Relaxed structures: In3GaSe2S2

One point defect at a time was put into In3GaSe2S2: S vacancy (site 1 of 2); In vacancy (next to 1 In and 3 Se). The perfect cell has 32 atoms. Its lattice was held, and the atoms relaxed.

A neutral S vacancy (site 1 of 2) in In3GaSe2S2 (P3m1), 32-atom cell, relaxed in PBE+D3(BJ) (GPAW):
{"group": "P3m1", "cell": {"a": 7.758, "c": 16.262}, "sites": [["Ga", "1a", 0, 0, 0.3332], ["Ga", "3d", 0.5002, 0.0003, 0.3355], ["In", "1a", 0, 0, 0.172], ["In", "1c", "2/3", "1/3", 0.6572], ["In", "1c", "2/3", "1/3", 0.8278], ["In", "3d", 0.0006, 0.5003, 0.174], ["In", "3d", 0.1505, 0.301, 0.6552], ["In", "3d", 0.1639, 0.3277, 0.8291], ["S", "1c", "2/3", "1/3", 0.1015], ["S", "3d", 0.0037, 0.5018, 0.5882], ["S", "3d", 0.1673, 0.3346, 0.1005], ["Se", "1a", 0, 0, 0.9174], ["Se", "1c", "2/3", "1/3", 0.4053], ["Se", "3d", 0.0003, 0.5002, 0.9116], ["Se", "3d", 0.1656, 0.3311, 0.4053]]}

A neutral In vacancy (next to 1 In and 3 Se) in In3GaSe2S2 (P3m1), 32-atom cell, spin-polarized, relaxed in PBE+D3(BJ) (GPAW):
{"group": "P3m1", "cell": {"a": 7.758, "c": 16.262}, "sites": [["Ga", "1c", "2/3", "1/3", 0.3324], ["Ga", "3d", 0.1678, 0.3356, 0.3316], ["In", "1b", "1/3", "2/3", 0.7364], ["In", "1c", "2/3", "1/3", 0.1701], ["In", "3d", 0.1675, 0.3351, 0.1696], ["In", "3d", 0.3437, 0.1718, 0.6579], ["In", "3d", 0.3478, 0.1739, 0.8293], ["S", "1b", "1/3", "2/3", 0.095], ["S", "1c", "2/3", "1/3", 0.5775], ["S", "3d", 0.1866, 0.3733, 0.6158], ["S", "3d", 0.3327, 0.1663, 0.097], ["Se", "1b", "1/3", "2/3", 0.4038], ["Se", "1c", "2/3", "1/3", 0.9224], ["Se", "3d", 0.1925, 0.3849, 0.874], ["Se", "3d", 0.3319, 0.1659, 0.4018]]}
